Relaxed structures: MgSiO3

Superlattices of MgSiO3 and ZnSiO3 were built with (100) interfaces. Each has n planes of Mg and then n of Zn, and n was varied. Indices refer to the conventional cell of the ordered crystal (C2/m). Each stands free: its atoms and lattice relaxed, so the two kinds of layer share one in-plane lattice. The two pure crystals are given unstrained, in the same structure.

MgZnSi2O6 (Cm), 1 + 1 superlattice, relaxed in PBE (Quantum ESPRESSO):
{"group": "Cm", "cell": {"a": 12.152, "b": 2.862, "c": 5.878, "beta": 106.08}, "sites": [["Mg", "2a", 0.0866, 0, 0.7874], ["O", "2a", 0.0222, 0.5, 0.2807], ["O", "2a", 0.1695, 0, 0.1345], ["O", "2a", 0.1836, 0, 0.5562], ["O", "2a", 0.3187, 0.5, 0.442], ["O", "2a", 0.3257, 0.5, 0.8618], ["O", "2a", 0.4794, 0, 0.7368], ["Si", "2a", 0.1633, 0.5, 0.3167], ["Si", "2a", 0.3384, 0, 0.6814], ["Zn", "2a", 0.4128, 0.5, 0.2026]]}
